Crystal record: LuMnHg2 (P4/mmm)

The starting structure is that of LuHg (Pm-3m), with half of the Lu replaced by Mn in one ordered arrangement.

VASP relaxed the cell in PBEsol, with PBE PAW potentials (Mn_pv, Lu, Hg), a 500 eV cutoff, Gaussian smearing of 0.1 eV. A copy was also relaxed with the machine-learned potential MACE-MPA-0.

Computing times, on virtual CPUs of a shared server
Method | k-points | One run
PBEsol (VASP) | 8×8×8 | 4.6 min on 8 CPUs
MACE-MPA-0 | n/a | under 1 s on 1 CPU
One run is the wall time to compute the 8-atom cell from scratch, at fixed geometry with those k-points, plus any analysis of its bands, orbitals and charges, which differs between methods.

The density of states is a broadened average over interpolated bands, and can be 20% or more from the value at the Fermi level itself. The formation energy's elemental references include antiferromagnetic fcc Mn. Bulk LuMnHg2 was computed with one antiparallel order, which can lower its symmetry. At its relaxed geometry under PBEsol, the parallel order ends about 25 meV per magnetic atom higher, and no other order was tried. The k-mesh alone can make changes of about 3% in the density of states, so its trend here is hardly resolved.

data_LuMnHg2
_symmetry_space_group_name_H-M 'P4/mmm'
_symmetry_Int_Tables_number 123
_cell_length_a 3.432
_cell_length_b 3.432
_cell_length_c 6.814
_cell_angle_alpha 90
_cell_angle_beta 90
_cell_angle_gamma 90
loop_
_atom_site_label
_atom_site_fract_x
_atom_site_fract_y
_atom_site_fract_z
Mn1 0.5 0.5 0.5
Lu1 0.5 0.5 0
Hg1 0 0 0.2771

Property | PBEsol | MACE-MPA-0
Formation energy (eV/atom) | −0.115 | −0.092
Volume per atom (Å³) | 20.06 | 21.21
Bulk modulus (GPa) | n/a | 63
Density of states within 0.4 eV of E_F (states/eV per atom) | 0.68 | n/a

It has no band gap in PBEsol, and the states at the Fermi level are mainly Mn d and Lu d.

At 0 K, MACE-MPA-0 finds no imaginary vibration in a supercell of 64 atoms.